Relaxed structures: GaTe

Biaxial strain was applied to a sheet of GaTe in its plane. Positive strain is tensile. Only the atoms relaxed in the strained cells.

A sheet of GaTe, -2.4% biaxial strain in its plane, relaxed in PBEsol (VASP):
4
Lattice="3.954 0 0 -1.977 3.4242 0 0 0 18.101" pbc="T T F"
Te 1.977 1.141 6.522
Ga 0 0 7.84
Ga 0 0 10.261
Te 1.977 1.141 11.579

A sheet of GaTe, -1.2% biaxial strain in its plane, relaxed in PBEsol (VASP):
4
Lattice="4.0026 0 0 -2.0013 3.4663 0 0 0 18.101" pbc="T T F"
Te 2.001 1.155 6.543
Ga 0 0 7.839
Ga 0 0 10.262
Te 2.001 1.155 11.558

A sheet of GaTe, +1.2% biaxial strain in its plane, relaxed in PBEsol (VASP):
4
Lattice="4.0998 0 0 -2.0499 3.5505 0 0 0 18.101" pbc="T T F"
Te 2.05 1.184 6.587
Ga 0 0 7.836
Ga 0 0 10.265
Te 2.05 1.184 11.514

A sheet of GaTe, +2.4% biaxial strain in its plane, relaxed in PBEsol (VASP):
4
Lattice="4.1484 0 0 -2.0742 3.5926 0 0 0 18.101" pbc="T T F"
Te 2.074 1.198 6.608
Ga 0 0 7.835
Ga 0 0 10.266
Te 2.074 1.198 11.493
